Crystal record: Hf2Se3Te (Pm)

The starting structure is that of HfSTe (P3m1), with half of the Te replaced by Se and S replaced by Se in one ordered arrangement.

We optimised the atoms and lattice with plane-wave HSE06+D3 in VASP, keeping the symmetry. We then ran mBEEF (VASP) and r2SCAN+rVV10 (VASP) on the result. For comparison we relaxed it with r2SCAN+D3(BJ) (our DFT code).

Computing times, on virtual CPUs of a shared Intel Xeon server
Method | k-points | One run
HSE06+D3 (VASP) | 3×4×3 | not given
r2SCAN+D3(BJ) (our DFT code) | 6×10×6 | 2.6 min on 2 CPUs
mBEEF (VASP) | 6×10×6 | not given
r2SCAN+rVV10 (VASP) | 6×10×6 | not given
One run is the wall time to compute the 6-atom cell from scratch, at fixed geometry with those k-points, plus any analysis of its bands, orbitals and charges, which differs between methods. Semilocal runs correct the energies, forces and stresses of HSE06+D3 (VASP) for a coarse k-mesh, and a single run's time leaves them out.

Spin-orbit coupling is left out of the properties listed below, though the crystal holds Te. HSE06+D3 (VASP): In tests on layered crystals, this functional mostly had a layer's own lattice within 1%, but put the layers 2 to 3% too far apart. mBEEF is a meta-GGA that was fitted to molecules, solids and adsorption together. mBEEF typically makes a semiconductor's gap 0.5 eV too narrow. The HSE06+D3 k-mesh is coarse, which can put its gap about 0.05 eV off.

data_Hf2Se3Te
_symmetry_space_group_name_H-M 'Pm'
_symmetry_Int_Tables_number 6
_cell_length_a 6.512
_cell_length_b 3.792
_cell_length_c 6.557
_cell_angle_alpha 90
_cell_angle_beta 90.28
_cell_angle_gamma 90
loop_
_atom_site_label
_atom_site_fract_x
_atom_site_fract_y
_atom_site_fract_z
Se1 0.2389 0 0.3351
Se2 0.7713 0 0.9992
Se3 0.244 0.5 0.8335
Te1 0.7277 0.5 0.4989
Hf1 0.0071 0.5 0.1626
Hf2 0.0109 0 0.6706

Method | Band gap (eV) | Formation energy (eV/atom) | Volume per atom (Å³)
HSE06+D3 | 0.44 | n/a | 26.98
r2SCAN+D3(BJ) | 0.20 | −1.403 | 26.87
mBEEF | 0.17 | n/a | n/a
r2SCAN+rVV10 | 0.15 | n/a | n/a

In HSE06+D3 the valence edge is mainly Te p and Se p.